Relaxed structures: Au2AgIn2Sn

In Au2AgIn2Sn, every In atom was replaced by Cu, Pd or Sb. Each began in the structure of Au2AgIn2Sn, and the atoms and the lattice relaxed within its symmetry.

Au2AgIn2Sn (P-4m2), relaxed in BEEF-vdW (VASP):
{"group": "P-4m2", "cell": {"a": 4.803, "c": 6.558}, "sites": [["Ag", "1d", 0, 0, 0.5], ["Au", "2g", 0, 0.5, 0.2503], ["In", "1b", 0.5, 0.5, 0], ["In", "1c", 0.5, 0.5, 0.5], ["Sn", "1a", 0, 0, 0]]}

Au2AgIn2Sn (P-4m2), relaxed in HSE06 (our DFT code):
{"group": "P-4m2", "cell": {"a": 4.713, "c": 6.304}, "sites": [["Ag", "1d", 0, 0, 0.5], ["Au", "2g", 0, 0.5, 0.2467], ["In", "1b", 0.5, 0.5, 0], ["In", "1c", 0.5, 0.5, 0.5], ["Sn", "1a", 0, 0, 0]]}

Au2AgCu2Sn (P-4m2), unstable to distortion according to a learned potential, relaxed in PBEsol (our DFT code):
{"group": "P-4m2", "cell": {"a": 3.823, "c": 7.644}, "sites": [["Ag", "1d", 0, 0, 0.5], ["Au", "2g", 0, 0.5, 0.2518], ["Cu", "1b", 0.5, 0.5, 0], ["Cu", "1c", 0.5, 0.5, 0.5], ["Sn", "1a", 0, 0, 0]]}

Au2AgCu2Sn (P-4m2), unstable to distortion according to a learned potential, relaxed in BEEF-vdW (VASP):
{"group": "P-4m2", "cell": {"a": 3.937, "c": 7.961}, "sites": [["Ag", "1d", 0, 0, 0.5], ["Au", "2g", 0, 0.5, 0.2518], ["Cu", "1b", 0.5, 0.5, 0], ["Cu", "1c", 0.5, 0.5, 0.5], ["Sn", "1a", 0, 0, 0]]}

Au2AgCu2Sn (P-4m2), unstable to distortion according to a learned potential, relaxed in HSE06 (our DFT code):
{"group": "P-4m2", "cell": {"a": 3.91, "c": 7.694}, "sites": [["Ag", "1d", 0, 0, 0.5], ["Au", "2g", 0, 0.5, 0.2495], ["Cu", "1b", 0.5, 0.5, 0], ["Cu", "1c", 0.5, 0.5, 0.5], ["Sn", "1a", 0, 0, 0]]}

Au2AgPd2Sn (P-4m2), unstable to distortion according to a learned potential, relaxed in PBEsol (our DFT code):
{"group": "P-4m2", "cell": {"a": 3.855, "c": 7.879}, "sites": [["Ag", "1d", 0, 0, 0.5], ["Au", "2g", 0, 0.5, 0.2557], ["Pd", "1b", 0.5, 0.5, 0], ["Pd", "1c", 0.5, 0.5, 0.5], ["Sn", "1a", 0, 0, 0]]}

Au2AgPd2Sn (P-4m2), unstable to distortion according to a learned potential, relaxed in BEEF-vdW (VASP):
{"group": "P-4m2", "cell": {"a": 3.966, "c": 8.204}, "sites": [["Ag", "1d", 0, 0, 0.5], ["Au", "2g", 0, 0.5, 0.2546], ["Pd", "1b", 0.5, 0.5, 0], ["Pd", "1c", 0.5, 0.5, 0.5], ["Sn", "1a", 0, 0, 0]]}

Au2AgPd2Sn (P-4m2), unstable to distortion according to a learned potential, relaxed in HSE06 (our DFT code):
{"group": "P-4m2", "cell": {"a": 3.881, "c": 8.027}, "sites": [["Ag", "1d", 0, 0, 0.5], ["Au", "2g", 0, 0.5, 0.2543], ["Pd", "1b", 0.5, 0.5, 0], ["Pd", "1c", 0.5, 0.5, 0.5], ["Sn", "1a", 0, 0, 0]]}

Au2AgSb2Sn (P-4m2), relaxed in PBEsol (our DFT code):
{"group": "P-4m2", "cell": {"a": 4.597, "c": 6.738}, "sites": [["Ag", "1d", 0, 0, 0.5], ["Au", "2g", 0, 0.5, 0.2514], ["Sb", "1b", 0.5, 0.5, 0], ["Sb", "1c", 0.5, 0.5, 0.5], ["Sn", "1a", 0, 0, 0]]}

Au2AgSb2Sn (P-4m2), relaxed in BEEF-vdW (VASP):
{"group": "P-4m2", "cell": {"a": 4.744, "c": 6.898}, "sites": [["Ag", "1d", 0, 0, 0.5], ["Au", "2g", 0, 0.5, 0.2523], ["Sb", "1b", 0.5, 0.5, 0], ["Sb", "1c", 0.5, 0.5, 0.5], ["Sn", "1a", 0, 0, 0]]}

Au2AgSb2Sn (P-4m2), relaxed in HSE06 (our DFT code):
{"group": "P-4m2", "cell": {"a": 4.648, "c": 6.758}, "sites": [["Ag", "1d", 0, 0, 0.5], ["Au", "2g", 0, 0.5, 0.2487], ["Sb", "1b", 0.5, 0.5, 0], ["Sb", "1c", 0.5, 0.5, 0.5], ["Sn", "1a", 0, 0, 0]]}

Au2AgPd2Sn (P-4m2), held on the lattice of Au2AgIn2Sn, relaxed in r2SCAN (our DFT code):
{"group": "P-4m2", "cell": {"a": 4.642, "c": 6.441}, "sites": [["Ag", "1d", 0, 0, 0.5], ["Au", "2g", 0, 0.5, 0.2486], ["Pd", "1b", 0.5, 0.5, 0], ["Pd", "1c", 0.5, 0.5, 0.5], ["Sn", "1a", 0, 0, 0]]}

Au2AgPd2Sn (P-4m2), held on the lattice of Au2AgIn2Sn, relaxed in PBEsol (our DFT code):
{"group": "P-4m2", "cell": {"a": 4.62, "c": 6.366}, "sites": [["Ag", "1d", 0, 0, 0.5], ["Au", "2g", 0, 0.5, 0.2506], ["Pd", "1b", 0.5, 0.5, 0], ["Pd", "1c", 0.5, 0.5, 0.5], ["Sn", "1a", 0, 0, 0]]}

Au2AgPd2Sn (P-4m2), held on the lattice of Au2AgIn2Sn, relaxed in BEEF-vdW (VASP):
{"group": "P-4m2", "cell": {"a": 4.802, "c": 6.558}, "sites": [["Ag", "1d", 0, 0, 0.5], ["Au", "2g", 0, 0.5, 0.2489], ["Pd", "1b", 0.5, 0.5, 0], ["Pd", "1c", 0.5, 0.5, 0.5], ["Sn", "1a", 0, 0, 0]]}

Au2AgPd2Sn (P-4m2), held on the lattice of Au2AgIn2Sn, relaxed in HSE06 (our DFT code):
{"group": "P-4m2", "cell": {"a": 4.712, "c": 6.306}, "sites": [["Ag", "1d", 0, 0, 0.5], ["Au", "2g", 0, 0.5, 0.2428], ["Pd", "1b", 0.5, 0.5, 0], ["Pd", "1c", 0.5, 0.5, 0.5], ["Sn", "1a", 0, 0, 0]]}
